Cd3PdGa3Sn2 (P-62m)

Cd3PdGa3Sn2 was derived from Mg3PdGa3Ge2 (P-62m) by replacing Ge by Sn, then replacing Mg by Cd.

Method
Structure relaxed by PBEsol in the program GPAW. Relaxed separately: the machine-learned potential PET-MAD-S 1.6 and r2SCAN (VASP).

Computing times, on virtual CPUs of a shared Intel Xeon server
Method | k-points | One run
PBEsol (GPAW) | 5×5×8 | 1.8 min on 2 CPUs
mBEEF (VASP) | 5×5×8 | not given
r2SCAN (VASP) | 5×5×8 | not given
PET-MAD-S 1.6 | n/a | under 1 s on 1 CPU
One run is the wall time to compute the 9-atom cell from scratch, at fixed geometry with those k-points, plus any analysis of its bands, orbitals and charges, which differs between methods.

The density of states is a broadened average over interpolated bands, and can be 20% or more from the value at the Fermi level itself.

Structure
The crystal is hexagonal, P-62m (No. 189), with a = 7.553 Å, c = 3.788 Å. Its sites are Cd 3f (0, 0.3669, 0); Ga 3g (0, 0.7615, 1/2); Sn 2d (1/3, 2/3, 1/2); Pd 1a (0, 0, 0).

Stability
At 0 K, PET-MAD-S 1.6 finds a vibration that is very soft or unstable.

Properties
Method | Formation energy (eV/atom) | Volume per atom (Å³) | Bulk modulus (GPa) | Density of states at E_F (states/eV per atom)
PBEsol | −0.092 | 20.79 | n/a | 0.38
PET-MAD-S 1.6 | −0.041 | 21.23 | 60 | n/a
r2SCAN | −0.024 | 21.54 | n/a | 0.43

It has no band gap in PBEsol. With 7×7×10 k-points in place of 5×5×8, PBEsol gives a density of states at E_F of 0.43 states/eV per atom.